Relaxed structures: TiRuAgAl

Films of TiRuAgAl with (100) faces were cut to different thicknesses. Each has the bulk's composition, and bare surfaces. The in-plane lattice was held at the bulk's, and all atoms relaxed.

TiRuAgAl (I-4m2), relaxed in r2SCAN:
{"group": "I-4m2", "cell": {"a": 3.748, "c": 8.589}, "sites": [["Ag", "2c", 0, 0.5, 0.25], ["Al", "2d", 0, 0.5, 0.75], ["Ru", "2b", 0, 0, 0.5], ["Ti", "2a", 0, 0, 0]]}

TiRuAgAl (I-4m2), relaxed in r2SCAN+rVV10:
{"group": "I-4m2", "cell": {"a": 3.739, "c": 8.558}, "sites": [["Ag", "2c", 0, 0.5, 0.25], ["Al", "2d", 0, 0.5, 0.75], ["Ru", "2b", 0, 0, 0.5], ["Ti", "2a", 0, 0, 0]]}

The (100) surface of TiRuAgAl (I-4m2), 3.7 Å film, relaxed in r2SCAN:
8
Lattice="3.7481 0 0 0 8.5892 0 0 0 14.8674" pbc="T T F"
Ag 0 1.888 6.133
Ti 1.874 4.487 6.368
Al 0 6.627 6.899
Ru 1.874 8.471 7.053
Ru 0 4.176 7.815
Al 1.874 2.332 7.969
Ti 0 0.192 8.5
Ag 1.874 6.183 8.734

The (100) surface of TiRuAgAl (I-4m2), 3.7 Å film, relaxed in PBEsol:
8
Lattice="3.7339 0 0 0 8.5104 0 0 0 14.8674" pbc="T T F"
Ag 0 1.892 6.205
Ti 1.867 4.4 6.377
Al 0 6.572 6.817
Ru 1.867 8.412 7.028
Ru 0 4.157 7.839
Al 1.867 2.317 8.05
Ti 0 0.145 8.491
Ag 1.867 6.147 8.663

The (100) surface of TiRuAgAl (I-4m2), 3.7 Å film, relaxed in r2SCAN+rVV10:
8
Lattice="3.7387 0 0 0 8.5576 0 0 0 14.8674" pbc="T T F"
Ag 0 1.89 6.153
Ti 1.869 4.455 6.367
Al 0 6.604 6.868
Ru 1.869 8.446 7.044
Ru 0 4.167 7.824
Al 1.869 2.326 7.999
Ti 0 0.176 8.5
Ag 1.869 6.168 8.714

The (100) surface of TiRuAgAl (I-4m2), 5.6 Å film, relaxed in r2SCAN:
12
Lattice="3.7481 0 0 0 8.5892 0 0 0 16.7348" pbc="T T F"
Al 0 6.653 6.336
Ag 0 2.088 6.45
Ru 1.874 8.51 6.648
Ti 1.874 4.345 6.692
Al 1.874 2.059 8.367
Ru 0 4.236 8.367
Ag 1.874 6.399 8.367
Ti 0 8.534 8.367
Ti 1.874 4.345 10.043
Ru 1.874 8.51 10.087
Ag 0 2.088 10.285
Al 0 6.653 10.399

The (100) surface of TiRuAgAl (I-4m2), 5.6 Å film, relaxed in PBEsol:
12
Lattice="3.7339 0 0 0 8.5104 0 0 0 16.7348" pbc="T T F"
Al 0 6.587 6.344
Ag 0 2.072 6.471
Ti 1.867 4.295 6.685
Ru 1.867 8.441 6.659
Al 1.867 2.041 8.367
Ru 0 4.204 8.367
Ag 1.867 6.337 8.367
Ti 0 8.457 8.367
Ti 1.867 4.295 10.05
Ru 1.867 8.441 10.076
Ag 0 2.072 10.264
Al 0 6.587 10.391

The (100) surface of TiRuAgAl (I-4m2), 5.6 Å film, relaxed in r2SCAN+rVV10:
12
Lattice="3.7387 0 0 0 8.5576 0 0 0 16.7348" pbc="T T F"
Al 0 6.625 6.333
Ag 0 2.081 6.455
Ru 1.869 8.48 6.649
Ti 1.869 4.328 6.683
Al 1.869 2.055 8.367
Ru 0 4.223 8.367
Ag 1.869 6.373 8.367
Ti 0 8.501 8.367
Ti 1.869 4.328 10.052
Ru 1.869 8.48 10.086
Ag 0 2.081 10.279
Al 0 6.625 10.401

The (100) surface of TiRuAgAl (I-4m2), 7.5 Å film, relaxed in r2SCAN:
16
Lattice="3.7481 0 0 0 8.5892 0 0 0 18.6022" pbc="T T F"
Ag 0 2.022 6.277
Al 0 6.636 6.449
Ti 1.874 4.431 6.585
Ru 1.874 8.469 6.766
Al 1.874 2.145 8.13
Ru 0 4.285 8.088
Ti 0 8.544 8.363
Ag 1.874 6.415 8.588
Ag 0 2.12 10.014
Ti 1.874 4.249 10.24
Al 0 6.44 10.473
Ru 1.874 8.579 10.514
Ru 0 4.174 11.836
Ti 0 0.137 12.018
Al 1.874 2.341 12.154
Ag 1.874 6.317 12.325

The (100) surface of TiRuAgAl (I-4m2), 7.5 Å film, relaxed in PBEsol:
16
Lattice="3.7339 0 0 0 8.5104 0 0 0 18.6022" pbc="T T F"
Ag 0 2.014 6.326
Al 0 6.575 6.437
Ti 1.867 4.374 6.607
Ru 1.867 8.404 6.77
Ru 0 4.246 8.126
Al 1.867 2.119 8.168
Ti 0 8.465 8.366
Ag 1.867 6.356 8.568
Ag 0 2.1 10.034
Ti 1.867 4.21 10.237
Al 0 6.375 10.434
Ru 1.867 8.501 10.476
Ru 0 4.148 11.832
Ti 0 0.119 11.995
Al 1.867 2.319 12.165
Ag 1.867 6.269 12.276

The (100) surface of TiRuAgAl (I-4m2), 7.5 Å film, relaxed in r2SCAN+rVV10:
16
Lattice="3.7387 0 0 0 8.5576 0 0 0 18.6022" pbc="T T F"
Ag 0 2.02 6.296
Al 0 6.612 6.44
Ti 1.869 4.41 6.593
Ru 1.869 8.44 6.765
Al 1.869 2.134 8.145
Ru 0 4.27 8.106
Ti 0 8.511 8.365
Ag 1.869 6.391 8.582
Ag 0 2.112 10.02
Ti 1.869 4.232 10.237
Al 0 6.413 10.457
Ru 1.869 8.549 10.496
Ru 0 4.162 11.837
Ti 0 0.131 12.01
Al 1.869 2.333 12.162
Ag 1.869 6.299 12.307
